Crystal record: Ga4Al2N5Sb (P3m1)

Ga4Al2N5Sb was derived from Ga4Al2N5P (P3m1; itself made from GaN by substitution) by replacing P by Sb.

Method
We optimised the atoms and lattice with plane-wave PBE in VASP, keeping the symmetry. For comparison we relaxed it with the machine-learned potential SevenNet-0.

Computing times, on virtual CPUs of a shared server
Method | k-points | One run
PBE (VASP) | 12×12×2 | not given
r2SCAN (GPAW) | 12×12×2 | 7.2 min on 8 CPUs
SevenNet-0 | n/a | under 1 s on 1 CPU
One run is the wall time to compute the 12-atom cell from scratch, at fixed geometry with those k-points, plus any analysis of its bands, orbitals and charges, which differs between methods.

An atom moved by 1.3 Å as the cell relaxed, so its bonds may not be those that it was built with. The cell's proportions changed by 24% as it relaxed. The density of states is a broadened average over interpolated bands, and can be 20% or more from the value at the Fermi level itself.

Structure
The crystal is trigonal, P3m1 (No. 156), with a = 3.176 Å, c = 19.476 Å. Its sites are N 1b (1/3, 2/3, 0.7767), 1c (2/3, 1/3, 0.9126), 1b (1/3, 2/3, 0.3036), 1b (1/3, 2/3, 0.0407), 1c (2/3, 1/3, 0.1681); Al 1b (1/3, 2/3, 0.1387), 1c (2/3, 1/3, 0.0106); Sb 1c (2/3, 1/3, 0.6009); Ga 1b (1/3, 2/3, 0.8783), 1c (2/3, 1/3, 0.7417), 1b (1/3, 2/3, 0.4079), 1c (2/3, 1/3, 0.2702).

Properties
Property | PBE | SevenNet-0
Formation energy (eV/atom) | −0.621 | −0.625
Volume per atom (Å³) | 14.18 | 13.84
Bulk modulus (GPa) | n/a | 87
Density of states within 0.4 eV of E_F (states/eV per atom) | 0.10 | n/a

It has no band gap in PBE, and the states at the Fermi level are mainly Sb p and Ga p.

Stability
At 0 K, SevenNet-0 finds it unstable, with imaginary vibration in a supercell of 48 atoms (down to 69i cm⁻¹).